Relaxed structures: In3GaTe2Se2

One point defect at a time was put into In3GaTe2Se2: In-on-Ga antisite; In-on-Te antisite (next to 3 Ga). The perfect cell has 32 atoms. Its lattice was held, and the atoms relaxed.

A neutral In-on-Ga antisite in In3GaTe2Se2 (P3m1), 32-atom cell, relaxed in PBE+D3(BJ) (Quantum ESPRESSO):
{"group": "P3m1", "cell": {"a": 8.234, "c": 16.753}, "sites": [["Ga", "3d", 0.0039, 0.502, 0.072], ["In", "1a", 0, 0, 0.067], ["In", "1a", 0, 0, 0.9027], ["In", "1b", "1/3", "2/3", 0.428], ["In", "1b", "1/3", "2/3", 0.5943], ["In", "3d", 0.002, 0.501, 0.915], ["In", "3d", 0.3325, 0.1662, 0.4284], ["In", "3d", 0.3332, 0.1666, 0.5943], ["Se", "1a", 0, 0, 0.6681], ["Se", "1c", "2/3", "1/3", 0.8429], ["Se", "3d", 0.1702, 0.3403, 0.8372], ["Se", "3d", 0.5002, 0.0004, 0.6677], ["Te", "1a", 0, 0, 0.3377], ["Te", "1c", "2/3", "1/3", 0.1453], ["Te", "3d", 0.1719, 0.3439, 0.1515], ["Te", "3d", 0.5004, 0.0008, 0.3385]]}

A neutral In-on-Te antisite (next to 3 Ga) in In3GaTe2Se2 (P3m1), 32-atom cell, spin-polarized, relaxed in PBE+D3(BJ) (Quantum ESPRESSO):
{"group": "P3m1", "cell": {"a": 8.234, "c": 16.753}, "sites": [["Ga", "1b", "1/3", "2/3", 0.0749], ["Ga", "3d", 0.3264, 0.1632, 0.0785], ["In", "1a", 0, 0, 0.1611], ["In", "1b", "1/3", "2/3", 0.9176], ["In", "1c", "2/3", "1/3", 0.4163], ["In", "1c", "2/3", "1/3", 0.5858], ["In", "3d", 0.1662, 0.3324, 0.5907], ["In", "3d", 0.1663, 0.3326, 0.4241], ["In", "3d", 0.3321, 0.1661, 0.92], ["Se", "1a", 0, 0, 0.8439], ["Se", "1b", "1/3", "2/3", 0.6638], ["Se", "3d", 0.3363, 0.1681, 0.6631], ["Se", "3d", 0.5002, 0.0005, 0.8449], ["Te", "1b", "1/3", "2/3", 0.3347], ["Te", "3d", 0.3243, 0.1621, 0.3292], ["Te", "3d", 0.5006, 0.0013, 0.1501]]}
